Trigonal Cd6PAs3 from first principles

The starting structure is that of Cd3As2 (Pn-3m), with 1/4 of the As replaced by P in one ordered arrangement.

Method
The geometry is from PBEsol (GPAW, 550 eV cutoff) under symmetry constraints. Values from the machine-learned potential SevenNet-0, r2SCAN (our DFT code) and LDA (our DFT code) follow a separate relaxation.

Computing times, on virtual CPUs of a shared Intel Xeon (Granite Rapids) server
Method | k-points | One run
PBEsol (GPAW) | 5×5×5 | not given
LDA (our DFT code) | 5×5×5 | 25 s on 1 CPU
r2SCAN (our DFT code) | 5×5×5 | 94 s on 1 CPU
HSE03 (our DFT code) | 3×3×3 | 2.2 min on 2 CPUs
SevenNet-0 | n/a | 1 s on 1 CPU
One run is the wall time to compute the 10-atom cell from scratch, at fixed geometry with those k-points, plus any analysis of its bands, orbitals and charges, which differs between methods.

A machine-learned potential finds that this structure, once disturbed, distorts and gains at least 108 meV per atom. The formation energy's elemental references include orthorhombic P.

Structure
The crystal is trigonal (R-3m). Its primitive cell in extended XYZ format, in Å:
10
Lattice="4.3946 2.5372 3.6905 -4.3946 2.5372 3.6905 0 -5.0745 3.6905" pbc="T T T"
P 0 0 5.536
As 0 -2.537 1.845
As -2.197 1.269 1.845
As 2.197 1.269 1.845
Cd 0 2.471 6.504
Cd -2.14 -1.235 6.504
Cd 0 -2.471 4.568
Cd 2.14 1.235 4.568
Cd -2.14 1.235 4.568
Cd 2.14 -1.235 6.504

Properties
Formation energy (eV/atom): PBEsol gives 0.126, SevenNet-0 gives 0.051, r2SCAN gives 0.006, LDA gives 0.140
Volume per atom (Å³): PBEsol gives 24.69, SevenNet-0 gives 26.46, r2SCAN gives 25.38, LDA gives 23.91
Bulk modulus (GPa): SevenNet-0 gives 51

It has no band gap in PBEsol.

Stability
At 0 K, SevenNet-0 finds it unstable, with imaginary vibration at the zone centre (down to 52i cm⁻¹). In PBEsol it is unstable against its elements.